Crystal record: Ti4TaNbMo6 (Cm)

This crystal was modelled from Ti2NbMo3 (Amm2; itself made from Ti by substitution) by replacing 50% of the Nb by Ta in an ordered pattern.

We optimised the atoms and lattice with plane-wave r2SCAN in our DFT code, keeping the symmetry. For comparison we relaxed it with the hybrid HSE06 (our DFT code) and PBEsol (our DFT code).

Computing times, on virtual CPUs of a shared AMD EPYC server
Method | k-points | One run
r2SCAN (our DFT code) | 6×6×5 | 2.5 min on 1 CPU
PBEsol (our DFT code) | 6×6×5 | 92 s on 1 CPU
r2SCAN+rVV10 (VASP) | 6×6×5 | not given
HSE06 (our DFT code) | 6×6×5 | 2.1 min on 8 CPUs
One run is the wall time to compute the 12-atom cell from scratch, at fixed geometry with those k-points, plus any analysis of its bands, orbitals and charges, which differs between methods.

HSE06 tends to make a metal's bands too wide and its moments too large, so a GGA is often nearer to measurement. The density of states is a broadened average over interpolated bands, and can be 20% or more from the value at the Fermi level itself.

The crystal is monoclinic (Cm). Its primitive cell in POSCAR format:
Ti4TaNbMo6
1.0
-3.2034 4.3778 -0.0011
3.2034 4.3778 -0.0011
0 -2.1872 -6.92
Ti Ta Nb Mo
4 1 1 6
Direct
0.8354 0.8354 0.3455
0.3373 0.3373 0.3456
0.4994 0.0003 0.9994
0.0003 0.4994 0.9994
0.6629 0.6629 0.652
0.1633 0.1633 0.6532
0.0001 0.0001 0.0031
0.5014 0.5014 0.0031
0.6702 0.1702 0.6807
0.1702 0.6702 0.6807
0.3296 0.8298 0.3188
0.8298 0.3296 0.3188

At 0 K, r2SCAN finds no imaginary vibration at the zone centre.

Property | r2SCAN | HSE06 | PBEsol
Formation energy (eV/atom) | −0.127 | −0.113 | −0.131
Volume per atom (Å³) | 16.18 | 16.01 | 15.77
Bulk modulus (GPa) | n/a | n/a | 203
Density of states within 0.4 eV of E_F (states/eV per atom) | 0.86 | 0.64 | 0.92
Shear modulus (GPa) | n/a | n/a | 68

It has no band gap in r2SCAN, and the states at the Fermi level are mainly Ti d and Mo d. It has none in HSE06 either. The machine-learned potential PET-OMat-S disagrees on the shear modulus, giving 49 GPa.